Relaxed structures: Sr2IrCoSi2

One point defect at a time was put into Sr2IrCoSi2: Si vacancy; Ir-on-Si antisite; Ar interstitial. The perfect cell has 24 atoms. Its lattice was held, and the atoms relaxed.

Sr2IrCoSi2 (P-4m2), relaxed in r2SCAN+rVV10:
{"group": "P-4m2", "cell": {"a": 3.981, "c": 8.902}, "sites": [["Co", "1a", 0, 0, 0], ["Ir", "1b", 0.5, 0.5, 0], ["Si", "2g", 0, 0.5, 0.8653], ["Sr", "2g", 0, 0.5, 0.3046]]}

A neutral Si vacancy in Sr2IrCoSi2 (P-4m2), 24-atom cell, relaxed in r2SCAN:
23
Lattice="0 7.9819 0 -7.9819 0 0 3.991 3.991 9.0436" pbc="T T T"
Co -3.991 3.983 0.05
Co -3.991 7.99 0.05
Si -5.987 3.998 1.146
Si -1.995 3.998 1.146
Si -5.987 7.974 1.146
Si -1.995 7.974 1.146
Sr 0 5.986 2.615
Sr -3.991 1.995 2.691
Sr 0 1.995 2.695
Sr -3.991 5.986 2.676
Sr -1.97 3.94 6.414
Sr 1.97 3.94 6.414
Sr -1.97 8.033 6.414
Sr 1.97 8.033 6.414
Si -3.991 5.986 7.789
Si 0 5.986 7.897
Si -3.991 9.977 7.98
Co -3.991 4.023 9.028
Ir -2.015 5.986 9.033
Ir 2.015 5.986 9.033
Co -3.991 7.95 9.028
Ir -1.891 9.977 9.016
Ir 1.891 9.977 9.016

A neutral Si vacancy in Sr2IrCoSi2 (P-4m2), 24-atom cell, relaxed in PBEsol:
23
Lattice="0 7.9441 0 -7.9441 0 0 3.9721 3.9721 8.6361" pbc="T T T"
Co -3.972 3.973 0.045
Co -3.972 7.943 0.045
Si -5.963 3.981 1.162
Si -1.981 3.981 1.162
Si -5.963 7.935 1.162
Si -1.981 7.935 1.162
Sr 0 5.958 2.544
Sr -3.972 1.986 2.621
Sr 0 1.986 2.62
Sr -3.972 5.958 2.641
Sr -1.952 3.914 6.063
Sr 1.952 3.914 6.063
Sr -1.952 8.003 6.063
Sr 1.952 8.003 6.063
Si -3.972 5.958 7.344
Si 0 5.958 7.476
Si -3.972 9.93 7.583
Co -3.972 4.009 8.618
Ir -2.011 5.958 8.622
Ir 2.011 5.958 8.622
Co -3.972 7.907 8.618
Ir -1.841 9.93 8.593
Ir 1.841 9.93 8.593

A neutral Si vacancy in Sr2IrCoSi2 (P-4m2), 24-atom cell, relaxed in r2SCAN+rVV10:
23
Lattice="0 7.9629 0 -7.9629 0 0 3.9814 3.9814 8.9016" pbc="T T T"
Co -3.981 3.977 0.049
Co -3.981 7.968 0.049
Si -5.974 3.989 1.148
Si -1.989 3.989 1.148
Si -5.974 7.955 1.148
Si -1.989 7.955 1.148
Sr 0 5.972 2.603
Sr -3.981 1.991 2.677
Sr 0 1.991 2.676
Sr -3.981 5.972 2.672
Sr -1.96 3.925 6.285
Sr 1.96 3.925 6.285
Sr -1.96 8.019 6.285
Sr 1.96 8.019 6.285
Si -3.981 5.972 7.638
Si 0 5.972 7.751
Si -3.981 9.954 7.839
Co -3.981 4.015 8.885
Ir -2.011 5.972 8.889
Ir 2.011 5.972 8.889
Co -3.981 7.929 8.885
Ir -1.878 9.954 8.871
Ir 1.878 9.954 8.871

A neutral Ir-on-Si antisite in Sr2IrCoSi2 (P-4m2), 24-atom cell, relaxed in r2SCAN:
24
Lattice="0 7.9819 0 -7.9819 0 0 3.991 3.991 9.0436" pbc="T T T"
Ir -5.996 1.995 0.037
Ir -1.986 1.995 0.037
Co -3.991 4.022 0.024
Co 0 3.981 0.036
Ir -5.92 5.986 0.002
Ir -2.061 5.986 0.002
Co -3.991 7.951 0.024
Co 0 7.992 0.036
Si -5.984 4.004 1.211
Si -1.998 4.004 1.211
Si -5.984 7.969 1.211
Si -1.998 7.969 1.211
Sr -3.991 1.995 2.682
Sr -3.991 5.986 2.679
Sr 0 5.986 2.662
Sr 0 1.995 2.843
Sr -1.99 3.985 6.355
Sr 1.99 3.985 6.355
Sr -1.99 7.988 6.355
Sr 1.99 7.988 6.355
Ir 0 9.977 7.272
Si -3.991 5.986 7.887
Si 0 5.986 7.915
Si -3.991 9.977 7.949

A neutral Ir-on-Si antisite in Sr2IrCoSi2 (P-4m2), 24-atom cell, relaxed in PBEsol:
24
Lattice="0 7.9441 0 -7.9441 0 0 3.9721 3.9721 8.6361" pbc="T T T"
Ir -5.969 1.986 0.042
Ir -1.975 1.986 0.042
Co -3.972 4.012 0.005
Co 0 3.964 0.039
Co -3.972 7.904 0.005
Co 0 7.952 0.039
Si -5.954 3.988 1.226
Si -1.99 3.988 1.226
Si -5.954 7.928 1.226
Si -1.99 7.928 1.226
Sr -3.972 1.986 2.624
Sr -3.972 5.958 2.626
Sr 0 5.958 2.609
Sr 0 1.986 2.812
Sr -1.981 3.97 6.003
Sr 1.981 3.97 6.003
Sr -1.981 7.946 6.003
Sr 1.981 7.946 6.003
Ir 0 9.93 6.867
Si -3.972 5.958 7.466
Si 0 5.958 7.493
Si -3.972 9.93 7.523
Ir -1.915 9.93 8.626
Ir 1.915 9.93 8.626

A neutral Ir-on-Si antisite in Sr2IrCoSi2 (P-4m2), 24-atom cell, relaxed in r2SCAN+rVV10:
24
Lattice="0 7.9629 0 -7.9629 0 0 3.9814 3.9814 8.9016" pbc="T T T"
Ir -5.981 1.991 0.037
Ir -1.982 1.991 0.037
Co -3.981 4.015 0.019
Co 0 3.972 0.036
Co -3.981 7.93 0.019
Co 0 7.972 0.036
Si -5.969 3.995 1.213
Si -1.994 3.995 1.213
Si -5.969 7.949 1.213
Si -1.994 7.949 1.213
Sr -3.981 1.991 2.673
Sr -3.981 5.972 2.669
Sr 0 5.972 2.654
Sr 0 1.991 2.842
Sr -1.988 3.978 6.226
Sr 1.988 3.978 6.226
Sr -1.988 7.966 6.226
Sr 1.988 7.966 6.226
Ir 0 9.954 7.122
Si -3.981 5.972 7.744
Si 0 5.972 7.768
Si -3.981 9.954 7.803
Ir -1.922 9.954 8.9
Ir 1.922 9.954 8.9

A neutral Ar interstitial in Sr2IrCoSi2 (P-4m2), 24-atom cell, relaxed in r2SCAN:
{"group": "I-4m2", "cell": {"a": 7.982, "c": 18.087}, "sites": [["Ar", "2a", 0, 0, 0], ["Co", "2c", 0, 0.5, 0.25], ["Co", "2d", 0, 0.5, 0.75], ["Co", "4e", 0, 0, 0.2468], ["Ir", "8h", 0.2478, 0.2522, 0.25], ["Si", "8i", 0, 0.2438, 0.6861], ["Si", "8i", 0, 0.2526, 0.1814], ["Sr", "8i", 0, 0.248, 0.4013], ["Sr", "8i", 0, 0.266, 0.8916]]}

A neutral Ar interstitial in Sr2IrCoSi2 (P-4m2), 24-atom cell, relaxed in PBEsol:
{"group": "I-4m2", "cell": {"a": 7.944, "c": 17.272}, "sites": [["Ar", "2a", 0, 0, 0], ["Co", "2c", 0, 0.5, 0.25], ["Co", "2d", 0, 0.5, 0.75], ["Co", "4e", 0, 0, 0.2461], ["Ir", "8h", 0.2476, 0.2524, 0.25], ["Si", "8i", 0, 0.2424, 0.6822], ["Si", "8i", 0, 0.2528, 0.1773], ["Sr", "8i", 0, 0.2483, 0.4053], ["Sr", "8i", 0, 0.2682, 0.8944]]}

A neutral Ar interstitial in Sr2IrCoSi2 (P-4m2), 24-atom cell, relaxed in r2SCAN+rVV10:
{"group": "I-4m2", "cell": {"a": 7.963, "c": 17.803}, "sites": [["Ar", "2a", 0, 0, 0], ["Co", "2c", 0, 0.5, 0.25], ["Co", "2d", 0, 0.5, 0.75], ["Co", "4e", 0, 0, 0.2467], ["Ir", "8h", 0.2478, 0.2522, 0.25], ["Si", "8i", 0, 0.2435, 0.6849], ["Si", "8i", 0, 0.2525, 0.1802], ["Sr", "8i", 0, 0.2482, 0.4029], ["Sr", "8i", 0, 0.2669, 0.8931]]}
